Relaxed structures: InGaSSe

In a sheet of InGaSSe, every In atom was replaced by Na, Ag, Au or Tl. Each began in the structure of InGaSSe, and the atoms and the in-plane lattice relaxed within its symmetry.

A sheet of NaGaSSe, unstable to distortion according to a learned potential, relaxed in PBEsol (VASP):
4
Lattice="3.7419 0 0 -1.8709 3.2406 0 0 0 18.1951" pbc="T T F"
S 0 0 6.094
Na 0 2.16 7.667
Ga 0 2.16 10.745
Se 0 0 11.939

A sheet of AuGaSSe, unstable to distortion according to a learned potential, relaxed in PBEsol (VASP):
4
Lattice="3.9258 0 0 -1.9629 3.3998 0 0 0 17.8133" pbc="T T F"
S 0 0 7.054
Au 0 2.267 7.522
Ga 0 2.267 10.001
Se 0 0 11.101

A sheet of AgGaSSe, held on the lattice of InGaSSe, relaxed in PBEsol (VASP):
4
Lattice="3.7879 0 0 -1.8939 3.2804 0 0 0 18.0074" pbc="T T F"
S 0 0 6.959
Ag 0 2.187 7.654
Ga 0 2.187 10.156
Se 0 0 11.316
